Relaxed structures: Au

The outermost plane of Au on both faces of a (111) film of Au was replaced by Ni, Cu or Pt. The film has 5 atoms in its cell. They relaxed, at the in-plane lattice that an earlier step gave it.

A (111) film of Au, about 12 Å thick, relaxed in PBE (VASP):
5
Lattice="2.9522 0 0 -1.4761 2.5567 0 0 0 22.5967" pbc="T T F"
Au 1.476 0.852 6.493
Au 0 1.704 8.914
Au 0 0 11.298
Au 1.476 0.852 13.683
Au 0 1.704 16.104

A (111) film of Au, about 12 Å thick, with Ni for the outermost Au, spin-polarized, relaxed in PBE (VASP):
5
Lattice="2.9522 0 0 -1.4761 2.5567 0 0 0 22.7082" pbc="T T F"
Ni 1.476 0.852 6.96
Au 0 1.704 8.958
Au 0 0 11.354
Au 1.476 0.852 13.75
Ni 0 1.704 15.748

A (111) film of Au, about 12 Å thick, with Cu for the outermost Au, relaxed in PBE (VASP):
5
Lattice="2.9522 0 0 -1.4761 2.5567 0 0 0 22.7082" pbc="T T F"
Cu 1.476 0.852 6.933
Au 0 1.704 8.963
Au 0 0 11.354
Au 1.476 0.852 13.745
Cu 0 1.704 15.775

A (111) film of Au, about 12 Å thick, with Pt for the outermost Au, relaxed in PBE (VASP):
5
Lattice="2.9522 0 0 -1.4761 2.5567 0 0 0 22.7082" pbc="T T F"
Pt 1.476 0.852 6.721
Au 0 1.704 9.003
Au 0 0 11.354
Au 1.476 0.852 13.705
Pt 0 1.704 15.988
